Relaxed structures: Ag3AuCu2Sn2

Hydrostatic pressure was applied to Ag3AuCu2Sn2. The atoms and the lattice relaxed at each pressure.

Ag3AuCu2Sn2 (Amm2), relaxed in LAK (VASP):
{"group": "Amm2", "cell": {"a": 4.746, "b": 6.21, "c": 10.313}, "sites": [["Ag", "2a", 0, 0, 0.166], ["Ag", "4d", 0, 0.2425, 0.9241], ["Au", "2b", 0.5, 0, 0.8234], ["Cu", "4e", 0.5, 0.2157, 0.0815], ["Sn", "2a", 0, 0, 0.6616], ["Sn", "2b", 0.5, 0, 0.3375]]}

Ag3AuCu2Sn2 (Amm2), relaxed in PBE (SIESTA):
{"group": "Amm2", "cell": {"a": 4.69, "b": 6.036, "c": 10.116}, "sites": [["Ag", "2a", 0, 0, 0.1633], ["Ag", "4d", 0, 0.243, 0.9225], ["Au", "2b", 0.5, 0, 0.8315], ["Cu", "4e", 0.5, 0.2224, 0.0812], ["Sn", "2a", 0, 0, 0.661], ["Sn", "2b", 0.5, 0, 0.3369]]}

Ag3AuCu2Sn2 (Amm2), at 5 GPa, relaxed in PBEsol (VASP):
{"group": "Amm2", "cell": {"a": 4.55, "b": 5.817, "c": 9.813}, "sites": [["Ag", "2a", 0, 0, 0.164], ["Ag", "4d", 0, 0.2456, 0.9222], ["Au", "2b", 0.5, 0, 0.8302], ["Cu", "4e", 0.5, 0.2288, 0.0821], ["Sn", "2a", 0, 0, 0.6614], ["Sn", "2b", 0.5, 0, 0.3359]]}

Ag3AuCu2Sn2 (Amm2), at 5 GPa, relaxed in LAK (VASP):
{"group": "Amm2", "cell": {"a": 4.685, "b": 6.01, "c": 10.15}, "sites": [["Ag", "2a", 0, 0, 0.1646], ["Ag", "4d", 0, 0.2455, 0.9231], ["Au", "2b", 0.5, 0, 0.8276], ["Cu", "4e", 0.5, 0.229, 0.0821], ["Sn", "2a", 0, 0, 0.6622], ["Sn", "2b", 0.5, 0, 0.3352]]}

Ag3AuCu2Sn2 (Amm2), at 5 GPa, relaxed in PBE (SIESTA):
{"group": "Amm2", "cell": {"a": 4.636, "b": 5.926, "c": 9.963}, "sites": [["Ag", "2a", 0, 0, 0.1631], ["Ag", "4d", 0, 0.2444, 0.9218], ["Au", "2b", 0.5, 0, 0.8319], ["Cu", "4e", 0.5, 0.2277, 0.0818], ["Sn", "2a", 0, 0, 0.6611], ["Sn", "2b", 0.5, 0, 0.3366]]}

Ag3AuCu2Sn2 (Amm2), at 10 GPa, relaxed in PBEsol (VASP):
{"group": "Amm2", "cell": {"a": 4.508, "b": 5.743, "c": 9.702}, "sites": [["Ag", "2a", 0, 0, 0.1637], ["Ag", "4d", 0, 0.2464, 0.9218], ["Au", "2b", 0.5, 0, 0.8309], ["Cu", "4e", 0.5, 0.2323, 0.0825], ["Sn", "2a", 0, 0, 0.6615], ["Sn", "2b", 0.5, 0, 0.3354]]}

Ag3AuCu2Sn2 (Amm2), at 10 GPa, relaxed in LAK (VASP):
{"group": "Amm2", "cell": {"a": 4.626, "b": 5.898, "c": 10.013}, "sites": [["Ag", "2a", 0, 0, 0.1645], ["Ag", "4d", 0, 0.2472, 0.9232], ["Au", "2b", 0.5, 0, 0.8296], ["Cu", "4e", 0.5, 0.2349, 0.0811], ["Sn", "2a", 0, 0, 0.6632], ["Sn", "2b", 0.5, 0, 0.3341]]}

Ag3AuCu2Sn2 (Amm2), at 10 GPa, relaxed in PBE (SIESTA):
{"group": "Amm2", "cell": {"a": 4.586, "b": 5.838, "c": 9.856}, "sites": [["Ag", "2a", 0, 0, 0.1631], ["Ag", "4d", 0, 0.2454, 0.9216], ["Au", "2b", 0.5, 0, 0.832], ["Cu", "4e", 0.5, 0.2304, 0.0822], ["Sn", "2a", 0, 0, 0.6611], ["Sn", "2b", 0.5, 0, 0.3361]]}

Ag3AuCu2Sn2 (Amm2), at 15 GPa, relaxed in PBEsol (VASP):
{"group": "Amm2", "cell": {"a": 4.471, "b": 5.684, "c": 9.609}, "sites": [["Ag", "2a", 0, 0, 0.1635], ["Ag", "4d", 0, 0.247, 0.9215], ["Au", "2b", 0.5, 0, 0.8315], ["Cu", "4e", 0.5, 0.2347, 0.0827], ["Sn", "2a", 0, 0, 0.6615], ["Sn", "2b", 0.5, 0, 0.335]]}

Ag3AuCu2Sn2 (Amm2), at 15 GPa, relaxed in LAK (VASP):
{"group": "Amm2", "cell": {"a": 4.574, "b": 5.825, "c": 9.889}, "sites": [["Ag", "2a", 0, 0, 0.1647], ["Ag", "4d", 0, 0.247, 0.9227], ["Au", "2b", 0.5, 0, 0.8286], ["Cu", "4e", 0.5, 0.2334, 0.082], ["Sn", "2a", 0, 0, 0.6624], ["Sn", "2b", 0.5, 0, 0.3349]]}

Ag3AuCu2Sn2 (Amm2), at 15 GPa, relaxed in PBE (SIESTA):
{"group": "Amm2", "cell": {"a": 4.543, "b": 5.771, "c": 9.756}, "sites": [["Ag", "2a", 0, 0, 0.163], ["Ag", "4d", 0, 0.2459, 0.9214], ["Au", "2b", 0.5, 0, 0.8323], ["Cu", "4e", 0.5, 0.2328, 0.0824], ["Sn", "2a", 0, 0, 0.6613], ["Sn", "2b", 0.5, 0, 0.3357]]}

Ag3AuCu2Sn2 (Amm2), at 20 GPa, relaxed in PBEsol (VASP):
{"group": "Amm2", "cell": {"a": 4.438, "b": 5.633, "c": 9.529}, "sites": [["Ag", "2a", 0, 0, 0.1633], ["Ag", "4d", 0, 0.2475, 0.9213], ["Au", "2b", 0.5, 0, 0.8319], ["Cu", "4e", 0.5, 0.2366, 0.0829], ["Sn", "2a", 0, 0, 0.6616], ["Sn", "2b", 0.5, 0, 0.3347]]}

Ag3AuCu2Sn2 (Amm2), at 20 GPa, relaxed in LAK (VASP):
{"group": "Amm2", "cell": {"a": 4.533, "b": 5.768, "c": 9.77}, "sites": [["Ag", "2a", 0, 0, 0.1644], ["Ag", "4d", 0, 0.247, 0.9219], ["Au", "2b", 0.5, 0, 0.8286], ["Cu", "4e", 0.5, 0.2338, 0.083], ["Sn", "2a", 0, 0, 0.6617], ["Sn", "2b", 0.5, 0, 0.3354]]}

Ag3AuCu2Sn2 (Amm2), at 20 GPa, relaxed in PBE (SIESTA):
{"group": "Amm2", "cell": {"a": 4.507, "b": 5.713, "c": 9.671}, "sites": [["Ag", "2a", 0, 0, 0.1628], ["Ag", "4d", 0, 0.2468, 0.9213], ["Au", "2b", 0.5, 0, 0.833], ["Cu", "4e", 0.5, 0.2349, 0.0825], ["Sn", "2a", 0, 0, 0.6616], ["Sn", "2b", 0.5, 0, 0.3351]]}
